Computed properties of NbNiSi2 (P4/nmm)

The starting structure is a calculated one from the Alexandria database (agm002240416).

Structure relaxed by PBEsol in our DFT code. Also run on that structure: the hybrid HSE06 (our DFT code) and TM (VASP). Relaxed separately: the machine-learned potential MACE-MPA-0.

Computing times, on virtual CPUs of a shared AMD EPYC server
Method | k-points | One run
PBEsol (our DFT code) | 10×10×4 | 41 s on 1 CPU
TM (VASP) | 10×10×4 | not given
r2SCAN (VASP) | 10×10×4 | not given
HISS (our DFT code) | 10×10×4 | 82 s on 8 CPUs
HSE06 (our DFT code) | 10×10×4 | 66 s on 8 CPUs
MACE-MPA-0 | n/a | under 1 s on 1 CPU
One run is the wall time to compute the 8-atom cell from scratch, at fixed geometry with those k-points, plus any analysis of its bands, orbitals and charges, which differs between methods.

HSE06 tends to make a metal's bands too wide and its moments too large, so a GGA is often nearer to measurement. TM is Tao and Mo's meta-GGA, which comes from an expansion of the density matrix. The density of states is a broadened average over interpolated bands, and can be 20% or more from the value at the Fermi level itself. The spins were started parallel, and another order may lie lower.

Tetragonal, P4/nmm (No. 129, origin choice 1), with a = 3.548 Å, c = 8.598 Å
Si 2b (0, 0, 1/2), 2c (0, 1/2, 0.169)
Ni 2a (0, 0, 0)
Nb 2c (1/2, 0, 0.270)

At 0 K, PBEsol finds no imaginary vibration at the zone centre.

Property | Method and value
Formation energy (eV/atom) | PBEsol gives −0.660, MACE-MPA-0 gives −0.614
Spin moment per atom (μB) | PBEsol gives 0.05, HSE06 gives 0.18, TM gives 0.12
Volume per atom (Å³) | PBEsol gives 13.53, MACE-MPA-0 gives 14.04
Bulk modulus (GPa) | PBEsol gives 185, MACE-MPA-0 gives 175
Density of states at E_F (states/eV per atom) | PBEsol gives 0.70, HSE06 gives 0.26, TM gives 0.50
Shear modulus (GPa) | PBEsol gives 115, MACE-MPA-0 gives 101
Debye temperature from elasticity (K) | PBEsol gives 590, MACE-MPA-0 gives 557
Highest phonon at Γ (cm⁻¹) | PBEsol gives 394, MACE-MPA-0 gives 361

It has no band gap in PBEsol, and the states at the Fermi level are mainly Ni d and Nb d. It has none in HISS or HSE06 either.